Relaxed structures: GaAlSb2

Biaxial strain was applied to GaAlSb2 in the (001) plane. Positive strain is tensile. Indices refer to the conventional cell of the ordered crystal (C2/m). The atoms and the rest of the lattice relaxed, so that the only stress is the imposed one.

GaAlSb2 (C2/m), unstable to distortion according to a learned potential, relaxed in r2SCAN (VASP):
{"group": "C2/m", "cell": {"a": 6.577, "b": 5.008, "c": 6.506, "beta": 120.05}, "sites": [["Al", "2a", 0, 0, 0], ["Ga", "2c", 0, 0, 0.5], ["Sb", "4i", 0.0077, 0.5, 0.7589]]}

GaAlSb2 (C2/m), unstable to distortion according to a learned potential, relaxed in PBE (VASP):
{"group": "C2/m", "cell": {"a": 6.619, "b": 5.072, "c": 6.515, "beta": 119.79}, "sites": [["Al", "2a", 0, 0, 0], ["Ga", "2c", 0, 0, 0.5], ["Sb", "4i", 0.0088, 0.5, 0.7606]]}

GaAlSb2 (C2/m), -2% biaxial strain in the (001) plane, relaxed in r2SCAN (VASP):
{"group": "C2/m", "cell": {"a": 6.447, "b": 4.909, "c": 6.593, "beta": 119.16}, "sites": [["Al", "2a", 0, 0, 0], ["Ga", "2d", 0, 0.5, 0.5], ["Sb", "4i", 0.2481, 0.5, 0.2413]]}

GaAlSb2 (C2/m), -2% biaxial strain in the (001) plane, relaxed in PBE (VASP):
{"group": "C2/m", "cell": {"a": 6.487, "b": 4.97, "c": 6.566, "beta": 118.67}, "sites": [["Al", "2a", 0, 0, 0], ["Ga", "2c", 0, 0, 0.5], ["Sb", "4i", 0.0082, 0.5, 0.7605]]}

GaAlSb2 (C2/m), -1% biaxial strain in the (001) plane, relaxed in r2SCAN (VASP):
{"group": "C2/m", "cell": {"a": 6.512, "b": 4.959, "c": 6.546, "beta": 119.69}, "sites": [["Al", "2a", 0, 0, 0], ["Ga", "2c", 0, 0, 0.5], ["Sb", "4i", 0.0072, 0.5, 0.7587]]}

GaAlSb2 (C2/m), -1% biaxial strain in the (001) plane, relaxed in PBE (VASP):
{"group": "C2/m", "cell": {"a": 6.553, "b": 5.021, "c": 6.531, "beta": 119.24}, "sites": [["Al", "2a", 0, 0, 0], ["Ga", "2c", 0, 0, 0.5], ["Sb", "4i", 0.0085, 0.5, 0.7604]]}

GaAlSb2 (C2/m), +1% biaxial strain in the (001) plane, relaxed in r2SCAN (VASP):
{"group": "C2/m", "cell": {"a": 6.644, "b": 5.059, "c": 6.492, "beta": 120.49}, "sites": [["Al", "2a", 0, 0, 0], ["Ga", "2c", 0, 0, 0.5], ["Sb", "4i", 0.0078, 0.5, 0.7591]]}

GaAlSb2 (C2/m), +1% biaxial strain in the (001) plane, relaxed in PBE (VASP):
{"group": "C2/m", "cell": {"a": 6.685, "b": 5.122, "c": 6.505, "beta": 120.29}, "sites": [["Al", "2a", 0, 0, 0], ["Ga", "2c", 0, 0, 0.5], ["Sb", "4i", 0.0091, 0.5, 0.761]]}

GaAlSb2 (C2/m), +2% biaxial strain in the (001) plane, relaxed in r2SCAN (VASP):
{"group": "C2/m", "cell": {"a": 6.71, "b": 5.109, "c": 6.482, "beta": 120.94}, "sites": [["Al", "2a", 0, 0, 0], ["Ga", "2c", 0, 0, 0.5], ["Sb", "4i", 0.008, 0.5, 0.7595]]}

GaAlSb2 (C2/m), +2% biaxial strain in the (001) plane, relaxed in PBE (VASP):
{"group": "C2/m", "cell": {"a": 6.751, "b": 5.173, "c": 6.483, "beta": 120.71}, "sites": [["Al", "2a", 0, 0, 0], ["Ga", "2c", 0, 0, 0.5], ["Sb", "4i", 0.0092, 0.5, 0.7613]]}

GaAlSb2 (C2/m), +2% biaxial strain in the (001) plane, other dimensions held, relaxed in r2SCAN (VASP):
{"group": "C2/m", "cell": {"a": 6.71, "b": 5.109, "c": 6.537, "beta": 120.55}, "sites": [["Al", "2a", 0, 0, 0], ["Ga", "2c", 0, 0, 0.5], ["Sb", "4i", 0.0088, 0.5, 0.7606]]}

GaAlSb2 (C2/m), +2% biaxial strain in the (001) plane, other dimensions held, relaxed in PBE (VASP):
{"group": "C2/m", "cell": {"a": 6.751, "b": 5.173, "c": 6.548, "beta": 120.28}, "sites": [["Al", "2a", 0, 0, 0], ["Ga", "2c", 0, 0, 0.5], ["Sb", "4i", 0.0105, 0.5, 0.7629]]}
